Relaxed structures: Fe3Co3Ni

Films of Fe3Co3Ni with (110) faces were cut to different thicknesses. Each has the bulk's composition, and bare surfaces. The in-plane lattice was held at the bulk's, and all atoms relaxed.

The (110) surface of Fe3Co3Ni (I4mm), 3.5 Å film, spin-polarized, relaxed in r2SCAN:
14
Lattice="12.8841 0.007 0 -0.4797 3.4759 0 0 0 14.7306" pbc="T T F"
Fe 3.438 2.245 6.385
Fe 1.857 0.256 6.505
Co 5.401 0.745 6.548
Co 6.936 2.728 6.53
Fe 10.586 3.232 6.491
Co 8.964 1.237 6.562
Ni -0.21 1.742 6.578
Ni 0.03 0.004 8.153
Co 7.176 0.99 8.2
Fe 10.826 1.494 8.239
Fe 1.617 1.994 8.225
Co 5.161 2.483 8.182
Co 8.725 2.975 8.168
Fe 3.678 0.508 8.346

The (110) surface of Fe3Co3Ni (I4mm), 3.5 Å film, spin-polarized, relaxed in PBEsol:
14
Lattice="12.6418 -0.0035 0 -0.4735 3.4309 0 0 0 14.7306" pbc="T T F"
Fe 3.338 2.209 6.401
Fe 1.824 0.252 6.518
Fe 10.43 3.187 6.543
Co 5.244 0.724 6.592
Co 8.825 1.218 6.62
Ni -0.183 1.723 6.568
Co 6.79 2.685 6.601
Co 7.026 0.97 8.13
Co 5.007 2.439 8.139
Co 8.588 2.933 8.11
Ni 0.054 0.007 8.162
Fe 10.666 1.472 8.188
Fe 1.588 1.967 8.213
Fe 3.575 0.493 8.33

The (110) surface of Fe3Co3Ni (I4mm), 5.2 Å film, spin-polarized, relaxed in r2SCAN:
21
Lattice="12.8841 0.007 0 -0.4797 3.4759 0 0 0 16.4611" pbc="T T F"
Fe 10.568 3.23 6.439
Fe 1.652 0.228 6.512
Co 9.025 1.245 6.529
Ni 12.578 1.736 6.506
Fe 3.492 2.253 6.521
Co 7.033 2.742 6.506
Co 5.507 0.76 6.552
Fe 3.645 0.503 8.231
Co 7.273 1.004 8.231
Fe 10.824 1.494 8.231
Fe 1.478 1.975 8.231
Co 5.313 2.504 8.231
Co 8.758 2.98 8.231
Ni 12.333 3.473 8.231
Fe 1.652 0.228 9.949
Co 5.507 0.76 9.909
Co 9.025 1.245 9.932
Fe 3.492 2.253 9.94
Ni 12.578 1.736 9.955
Co 7.033 2.742 9.955
Fe 10.568 3.23 10.022

The (110) surface of Fe3Co3Ni (I4mm), 5.2 Å film, spin-polarized, relaxed in PBEsol:
21
Lattice="12.6418 -0.0035 0 -0.4735 3.4309 0 0 0 16.4611" pbc="T T F"
Fe 1.737 0.24 6.542
Co 5.373 0.742 6.541
Co 8.825 1.218 6.537
Ni 12.375 1.708 6.538
Fe 3.415 2.219 6.47
Co 6.859 2.695 6.532
Fe 10.327 3.173 6.505
Fe 3.607 0.498 8.231
Co 7.104 0.98 8.231
Fe 10.61 1.464 8.231
Fe 1.503 1.956 8.231
Co 5.163 2.461 8.231
Co 8.57 2.931 8.231
Ni 12.115 3.42 8.231
Fe 1.737 0.24 9.92
Co 5.373 0.742 9.92
Co 8.825 1.218 9.925
Ni 12.375 1.708 9.923
Co 6.859 2.695 9.929
Fe 3.415 2.219 9.991
Fe 10.327 3.173 9.956

The (110) surface of Fe3Co3Ni (I4mm), 6.9 Å film, spin-polarized, relaxed in r2SCAN:
28
Lattice="12.8841 0.007 0 -0.4797 3.4759 0 0 0 18.1917" pbc="T T F"
Fe 3.431 2.244 6.443
Fe 10.59 3.233 6.433
Fe 1.751 0.242 6.478
Co 5.456 0.753 6.53
Co 9.024 1.245 6.519
Ni 12.596 1.738 6.493
Co 7.006 2.738 6.49
Fe 3.668 0.506 8.228
Co 7.251 1.001 8.212
Fe 10.827 1.494 8.225
Fe 1.487 1.976 8.211
Co 5.299 2.502 8.217
Co 8.732 2.976 8.216
Ni 12.357 3.476 8.203
Fe 1.727 0.238 9.98
Co 5.539 0.764 9.975
Co 8.972 1.238 9.976
Ni 12.597 1.738 9.988
Fe 3.428 2.244 9.964
Co 7.011 2.739 9.979
Fe 10.588 3.232 9.967
Fe 3.67 0.507 11.748
Co 7.246 1 11.702
Fe 1.511 1.98 11.714
Co 5.216 2.491 11.662
Co 8.784 2.983 11.672
Ni 12.356 3.476 11.699
Fe 10.83 1.495 11.758

The (110) surface of Fe3Co3Ni (I4mm), 6.9 Å film, spin-polarized, relaxed in PBEsol:
28
Lattice="12.6418 -0.0035 0 -0.4735 3.4309 0 0 0 18.1917" pbc="T T F"
Fe 1.753 0.242 6.545
Co 8.829 1.218 6.542
Ni 12.374 1.708 6.544
Fe 3.394 2.216 6.472
Co 6.866 2.696 6.539
Fe 10.335 3.174 6.487
Co 5.354 0.739 6.562
Fe 3.606 0.498 8.234
Co 7.106 0.981 8.219
Fe 10.608 1.464 8.219
Fe 1.492 1.954 8.229
Co 5.176 2.462 8.231
Co 8.571 2.931 8.231
Ni 12.12 3.421 8.218
Fe 1.728 0.239 9.963
Co 5.413 0.747 9.96
Co 8.807 1.215 9.961
Ni 12.357 1.705 9.974
Fe 3.369 2.213 9.958
Co 6.87 2.696 9.973
Fe 10.372 3.179 9.972
Fe 1.516 1.957 11.647
Co 5.117 2.454 11.629
Co 8.592 2.934 11.65
Ni 12.138 3.423 11.648
Fe 3.63 0.501 11.72
Co 7.102 0.98 11.653
Fe 10.572 1.459 11.704

The (110) surface of Fe3Co3Ni (I4mm), 8.7 Å film, spin-polarized, relaxed in r2SCAN:
35
Lattice="12.8841 0.007 0 -0.4797 3.4759 0 0 0 19.9222" pbc="T T F"
Fe 3.424 2.244 6.424
Fe 10.597 3.234 6.434
Fe 1.768 0.244 6.468
Co 5.448 0.752 6.523
Co 9.016 1.244 6.51
Ni 12.608 1.74 6.481
Co 6.998 2.737 6.483
Fe 3.663 0.506 8.228
Co 7.248 1 8.208
Fe 10.828 1.494 8.211
Fe 1.492 1.977 8.205
Co 5.288 2.501 8.216
Co 8.732 2.976 8.21
Ni 12.359 3.477 8.186
Fe 1.72 0.237 9.961
Co 5.553 0.766 9.961
Co 8.952 1.235 9.961
Ni 12.607 1.74 9.961
Fe 3.436 2.245 9.961
Co 7.007 2.738 9.961
Fe 10.596 3.233 9.961
Fe 3.663 0.506 11.694
Co 7.248 1 11.715
Fe 10.828 1.494 11.712
Fe 1.492 1.977 11.718
Co 5.288 2.501 11.706
Co 8.732 2.976 11.712
Ni 12.359 3.477 11.736
Co 5.448 0.752 13.399
Co 9.016 1.244 13.412
Ni 12.608 1.74 13.441
Co 6.998 2.737 13.44
Fe 1.768 0.244 13.454
Fe 3.424 2.244 13.498
Fe 10.597 3.234 13.489

The (110) surface of Fe3Co3Ni (I4mm), 8.7 Å film, spin-polarized, relaxed in PBEsol:
35
Lattice="12.6418 -0.0035 0 -0.4735 3.4309 0 0 0 19.9222" pbc="T T F"
Co 8.814 1.216 6.53
Fe 3.404 2.218 6.502
Co 6.855 2.694 6.527
Fe 10.335 3.174 6.49
Fe 1.765 0.244 6.591
Co 5.361 0.74 6.568
Ni 12.386 1.709 6.552
Co 7.112 0.981 8.215
Fe 10.6 1.463 8.202
Co 5.179 2.463 8.228
Co 8.566 2.93 8.203
Ni 12.11 3.419 8.223
Fe 3.608 0.498 8.263
Fe 1.493 1.954 8.254
Fe 1.708 0.236 9.961
Co 5.425 0.749 9.961
Co 8.809 1.216 9.961
Ni 12.345 1.704 9.961
Fe 3.379 2.214 9.961
Co 6.88 2.698 9.961
Fe 10.351 3.177 9.961
Fe 3.608 0.498 11.659
Co 7.112 0.981 11.707
Fe 10.6 1.463 11.72
Fe 1.493 1.954 11.669
Co 5.179 2.463 11.694
Co 8.566 2.93 11.719
Ni 12.11 3.419 11.699
Fe 1.765 0.244 13.331
Co 5.361 0.74 13.354
Co 8.814 1.216 13.393
Ni 12.386 1.709 13.37
Fe 3.404 2.218 13.42
Co 6.855 2.694 13.395
Fe 10.335 3.174 13.433
